Relaxed structures: SrMg2PtIn

Films of SrMg2PtIn with (100) faces were cut to different thicknesses. Each has the bulk's composition, and bare surfaces. Indices refer to the conventional cell of the ordered crystal (I4mm). The in-plane lattice was held at the bulk's, and all atoms relaxed.

The (100) surface of SrMg2PtIn (I4mm), 6.6 Å film, relaxed in r2SCAN:
15
Lattice="12.6101 0 0 0 4.4293 0 0 0 17.3709" pbc="T T F"
Mg 9.906 0 6.353
In 1.363 2.215 6.448
Pt 11.323 2.215 6.639
Mg 3.344 0 6.678
Sr 6.38 2.215 6.677
Pt 5.108 0 8.685
In 7.887 0 8.685
Sr 12.499 0 8.685
Mg 3.504 2.215 8.685
Mg 9.747 2.215 8.685
Mg 3.344 0 10.693
Sr 6.38 2.215 10.694
Pt 11.323 2.215 10.732
In 1.363 2.215 10.923
Mg 9.906 0 11.017

The (100) surface of SrMg2PtIn (I4mm), 6.6 Å film, relaxed in PBEsol:
15
Lattice="12.681 0 0 0 4.3699 0 0 0 17.3709" pbc="T T F"
Mg 9.972 0 6.359
In 1.364 2.185 6.45
Mg 3.387 0 6.653
Sr 6.378 2.185 6.713
Pt 11.419 2.185 6.676
Pt 5.153 0 8.685
In 7.915 0 8.685
Sr 12.552 0 8.685
Mg 3.504 2.185 8.685
Mg 9.796 2.185 8.685
Mg 3.387 0 10.718
Sr 6.378 2.185 10.658
Pt 11.419 2.185 10.694
In 1.364 2.185 10.921
Mg 9.972 0 11.012

The (100) surface of SrMg2PtIn (I4mm), 8.7 Å film, relaxed in r2SCAN:
20
Lattice="12.6101 0 0 0 4.4293 0 0 0 19.5563" pbc="T T F"
In 1.298 2.215 6.274
Mg 3.311 0 6.442
Mg 9.925 0 6.505
Sr 6.395 2.215 6.572
Pt 11.309 2.215 6.779
Pt 5.066 0 8.411
Mg 3.492 2.215 8.534
In 7.803 0 8.69
Sr 12.602 0 8.705
Mg 9.818 2.215 8.903
Mg 3.513 0 10.653
In 1.498 2.215 10.867
Sr 6.297 2.215 10.852
Mg 9.797 0 11.022
Pt 11.371 2.215 11.145
Pt 5.004 0 12.777
Sr 0.09 0 12.984
Mg 3.62 2.215 13.052
Mg 9.616 2.215 13.114
In 7.603 0 13.282

The (100) surface of SrMg2PtIn (I4mm), 8.7 Å film, relaxed in PBEsol:
20
Lattice="12.681 0 0 0 4.3699 0 0 0 19.5563" pbc="T T F"
In 1.296 2.185 6.329
Mg 3.354 0 6.453
Mg 9.96 0 6.532
Sr 6.435 2.185 6.633
Pt 11.389 2.185 6.825
Pt 5.135 0 8.425
Mg 3.521 2.185 8.526
Sr 12.624 0 8.714
In 7.842 0 8.758
Mg 9.863 2.185 8.924
Mg 3.523 0 10.633
In 1.502 2.185 10.799
Sr 6.283 2.185 10.843
Mg 9.861 0 11.031
Pt 11.476 2.185 11.131
Pt 5.048 0 12.732
Sr 0.095 0 12.923
Mg 3.619 2.185 13.025
Mg 9.694 2.185 13.103
In 7.637 0 13.228

The (100) surface of SrMg2PtIn (I4mm), 10.9 Å film, relaxed in r2SCAN:
25
Lattice="12.6101 0 0 0 4.4293 0 0 0 21.7417" pbc="T T F"
In 1.33 2.215 6.249
Mg 9.936 0 6.476
Mg 3.299 0 6.569
Sr 6.291 2.215 6.616
Pt 11.341 2.215 6.702
Pt 5.047 0 8.528
In 7.791 0 8.608
Sr 12.605 0 8.664
Mg 3.497 2.215 8.664
Mg 9.754 2.215 8.751
Mg 3.602 0 10.871
Mg 9.793 0 10.871
In 1.477 2.215 10.871
Sr 6.369 2.215 10.871
Pt 11.376 2.215 10.871
Mg 9.754 2.215 12.991
In 7.791 0 13.134
Sr 12.605 0 13.077
Mg 3.497 2.215 13.077
Pt 5.047 0 13.214
Pt 11.341 2.215 15.04
Sr 6.291 2.215 15.126
Mg 3.299 0 15.173
Mg 9.936 0 15.266
In 1.33 2.215 15.492

The (100) surface of SrMg2PtIn (I4mm), 10.9 Å film, relaxed in PBEsol:
25
Lattice="12.681 0 0 0 4.3699 0 0 0 21.7417" pbc="T T F"
In 1.336 2.185 6.307
Mg 9.989 0 6.516
Mg 3.337 0 6.59
Sr 6.308 2.185 6.685
Pt 11.432 2.185 6.758
Pt 5.101 0 8.557
In 7.826 0 8.66
Sr 12.65 0 8.693
Mg 3.506 2.185 8.686
Mg 9.808 2.185 8.779
Mg 3.614 0 10.871
Mg 9.858 0 10.871
In 1.478 2.185 10.871
Sr 6.367 2.185 10.871
Pt 11.472 2.185 10.871
Sr 12.65 0 13.049
Mg 9.808 2.185 12.963
In 7.826 0 13.081
Mg 3.506 2.185 13.056
Pt 5.101 0 13.184
Pt 11.432 2.185 14.984
Sr 6.308 2.185 15.057
Mg 3.337 0 15.151
Mg 9.989 0 15.226
In 1.336 2.185 15.434

The (100) surface of SrMg2PtIn (I4mm), 13.1 Å film, relaxed in r2SCAN:
30
Lattice="12.6101 0 0 0 4.4293 0 0 0 23.9272" pbc="T T F"
In 1.309 2.215 6.215
Mg 3.32 0 6.47
Mg 9.916 0 6.451
Sr 6.34 2.215 6.57
Pt 11.325 2.215 6.726
Pt 5.041 0 8.456
In 7.796 0 8.617
Sr 12.577 0 8.635
Mg 3.493 2.215 8.578
Mg 9.751 2.215 8.788
Mg 3.544 0 10.748
In 1.464 2.215 10.783
Sr 6.356 2.215 10.833
Mg 9.792 0 10.937
Pt 11.354 2.215 10.947
Pt 5.049 0 12.981
Mg 3.487 2.215 12.991
Sr 0.051 0 13.094
In 7.769 0 13.144
Mg 9.849 2.215 13.179
Mg 3.446 0 15.139
Mg 9.798 0 15.349
In 1.491 2.215 15.31
Sr 6.272 2.215 15.292
Pt 11.346 2.215 15.472
Pt 5.02 0 17.201
Sr 0.035 0 17.357
Mg 3.611 2.215 17.476
Mg 9.625 2.215 17.457
In 7.614 0 17.712

The (100) surface of SrMg2PtIn (I4mm), 13.1 Å film, relaxed in PBEsol:
30
Lattice="12.681 0 0 0 4.3699 0 0 0 23.9272" pbc="T T F"
In 1.313 2.185 6.294
Mg 3.356 0 6.513
Mg 9.971 0 6.497
Sr 6.35 2.185 6.646
Pt 11.412 2.185 6.791
Pt 5.101 0 8.501
Mg 3.507 2.185 8.615
In 7.831 0 8.674
Sr 12.618 0 8.679
Mg 9.807 2.185 8.826
Mg 3.566 0 10.767
In 1.466 2.185 10.789
Sr 6.36 2.185 10.851
Mg 9.851 0 10.959
Pt 11.449 2.185 10.953
Pt 5.109 0 12.974
Mg 3.511 2.185 12.969
Sr 0.019 0 13.076
In 7.807 0 13.138
Mg 9.906 2.185 13.16
Mg 3.466 0 15.101
Sr 6.278 2.185 15.248
Mg 9.848 0 15.312
In 1.491 2.185 15.253
Pt 11.441 2.185 15.426
Pt 5.072 0 17.136
Sr 0.01 0 17.281
Mg 3.63 2.185 17.43
Mg 9.697 2.185 17.414
In 7.654 0 17.633
